Relaxed structures: InZnBr3

One point defect at a time was put into InZnBr3: Br vacancy (site 5 of 6); Zn-on-In antisite (site 2 of 2). The perfect cell has 30 atoms. Its lattice was held, and the atoms relaxed.

InZnBr3 (P1), relaxed in PBEsol:
30
Lattice="7.3033 6.5915 0.0839 6.1999 -2.844 -7.774 -5.9341 3.6208 -7.8138" pbc="T T T"
In 4.219 4.421 -14.82
Br -0.684 1.85 -13.728
Br 2.849 4.805 -11.932
Br 9.328 4.847 -11.89
In 0.473 0.844 -10.871
Br 3.665 1.329 -10.293
Br 4.489 7.878 -10.25
Zn -2.683 3.647 -10.125
Zn 3.796 3.689 -10.083
Zn 10.275 3.732 -10.042
Br -0.327 4.345 -9.959
Br 6.152 4.388 -9.917
Br -3.574 4.295 -7.939
Br 2.905 4.337 -7.898
Br 9.384 4.379 -7.857
Zn 0.54 3.652 -7.78
Zn 7.019 3.694 -7.739
Br 0.413 1.286 -7.63
Br 6.892 1.328 -7.589
Br 1.237 7.835 -7.588
In 3.674 0.758 -7.048
In 4.498 7.307 -7.005
Br -0.405 4.736 -5.913
Br 6.074 4.778 -5.871
Br 2.304 1.142 -4.159
In 0.752 3.73 -3.056
In 7.231 3.772 -3.015
Br 3.944 4.215 -2.477
Br -0.872 0.682 -2.186
Zn 7.298 6.58 0.076

A neutral Zn-on-In antisite (site 2 of 2) in InZnBr3 (P1), 30-atom cell, spin-polarized, relaxed in PBEsol:
30
Lattice="7.3033 6.5915 0.0839 6.1999 -2.844 -7.774 -5.9341 3.6208 -7.8138" pbc="T T T"
Zn 4.856 4.46 -14.65
Br 3.11 4.861 -12.248
In 0.395 0.724 -10.9
Br 3.659 1.372 -10.397
Zn 3.773 3.728 -10.28
Zn -2.807 3.69 -10.187
Br -0.363 4.187 -10.225
Br 4.423 7.903 -10.243
Zn 10.28 3.535 -9.778
Br 6.069 4.526 -9.802
Br 2.774 4.489 -8.155
Zn 0.449 3.708 -7.98
Br -3.583 4.331 -7.976
Br 6.821 1.331 -7.759
Br 9.286 4.485 -7.765
Zn 6.202 -2.76 -7.736
Br 0.346 1.354 -7.698
Zn 6.968 3.683 -7.666
Br 1.266 7.923 -7.363
In 3.691 0.841 -7.111
In 4.49 7.236 -6.93
Br -0.507 4.89 -6.154
Br 5.247 -1.636 -5.89
Br 5.969 4.647 -5.751
Br 2.211 1.281 -4.169
Br 2.991 7.039 -3.995
In 1.066 4.133 -3.126
In 7.31 3.508 -3.005
Br 6.363 7.21 -2.052
Br 4.045 3.986 -1.777
